Relaxed structures: CdZnO2

One point defect at a time was put into CdZnO2: O vacancy (next to 4 Zn); Zn vacancy (site 2 of 2). The perfect cell has 32 atoms. Its lattice was held, and the atoms relaxed.

A neutral O vacancy (next to 4 Zn) in CdZnO2 (P3m1), 32-atom cell, relaxed in PBE (VASP):
{"group": "P3m1", "cell": {"a": 6.895, "c": 11.382}, "sites": [["Cd", "1a", 0, 0, 0.0086], ["Cd", "1c", "2/3", "1/3", 0.738], ["Cd", "3d", 0.0028, 0.5014, 0.0088], ["Cd", "3d", 0.1654, 0.3308, 0.7297], ["O", "1a", 0, 0, 0.8154], ["O", "1c", "2/3", "1/3", 0.0866], ["O", "1c", "2/3", "1/3", 0.5396], ["O", "3d", 0.0043, 0.5022, 0.8145], ["O", "3d", 0.1642, 0.3285, 0.5319], ["O", "3d", 0.1653, 0.3307, 0.0936], ["O", "3d", 0.5009, 0.0018, 0.313], ["Zn", "1a", 0, 0, 0.4601], ["Zn", "1c", "2/3", "1/3", 0.2595], ["Zn", "3d", 0.1717, 0.3434, 0.2654], ["Zn", "3d", 0.501, 0.002, 0.4891]]}

A neutral Zn vacancy (site 2 of 2) in CdZnO2 (P3m1), 32-atom cell, spin-polarized, relaxed in PBE (VASP):
{"group": "P3m1", "cell": {"a": 6.895, "c": 11.382}, "sites": [["Cd", "1a", 0, 0, 0.0109], ["Cd", "1c", "2/3", "1/3", 0.7319], ["Cd", "3d", 0.1655, 0.3311, 0.7315], ["Cd", "3d", 0.5003, 0.0007, 0.0078], ["O", "1a", 0, 0, 0.2949], ["O", "1a", 0, 0, 0.816], ["O", "1c", "2/3", "1/3", 0.0881], ["O", "1c", "2/3", "1/3", 0.5346], ["O", "3d", 0.1678, 0.3356, 0.0883], ["O", "3d", 0.1864, 0.3728, 0.542], ["O", "3d", 0.5001, 0.0003, 0.3103], ["O", "3d", 0.5002, 0.0003, 0.8146], ["Zn", "1c", "2/3", "1/3", 0.2623], ["Zn", "3d", 0.0012, 0.5006, 0.4859], ["Zn", "3d", 0.165, 0.33, 0.2638]]}
